Relaxed structures: GaAlN2

In GaAlN2, every Ga atom was replaced by Ti or In. Each began in the structure of GaAlN2, and the atoms and the lattice relaxed within its symmetry.

GaAlN2 (I-42d), relaxed in LDA (Quantum ESPRESSO):
{"group": "I-42d", "cell": {"a": 4.4, "c": 8.814}, "sites": [["Al", "4a", 0, 0, 0], ["Ga", "4b", 0, 0, 0.5], ["N", "8d", 0.2386, 0.25, 0.125]]}

TiAlN2 (I-42d), relaxed in PBEsol (VASP):
{"group": "I-42d", "cell": {"a": 4.51, "c": 8.824}, "sites": [["Al", "4a", 0, 0, 0], ["N", "8d", 0.2356, 0.25, 0.125], ["Ti", "4b", 0, 0, 0.5]]}

InAlN2 (I-42d), relaxed in PBEsol (VASP):
{"group": "I-42d", "cell": {"a": 4.7, "c": 9.206}, "sites": [["Al", "4a", 0, 0, 0], ["In", "4b", 0, 0, 0.5], ["N", "8d", 0.2025, 0.25, 0.125]]}

TiAlN2 (I-42d), held on the lattice of GaAlN2, relaxed in PBEsol (VASP):
{"group": "I-42d", "cell": {"a": 4.434, "c": 8.883}, "sites": [["Al", "4a", 0, 0, 0], ["N", "8d", 0.2352, 0.25, 0.125], ["Ti", "4b", 0, 0, 0.5]]}

TiAlN2 (I-42d), held on the lattice of GaAlN2, relaxed in LDA (Quantum ESPRESSO):
{"group": "I-42d", "cell": {"a": 4.4, "c": 8.814}, "sites": [["Al", "4a", 0, 0, 0], ["N", "8d", 0.2352, 0.25, 0.125], ["Ti", "4b", 0, 0, 0.5]]}
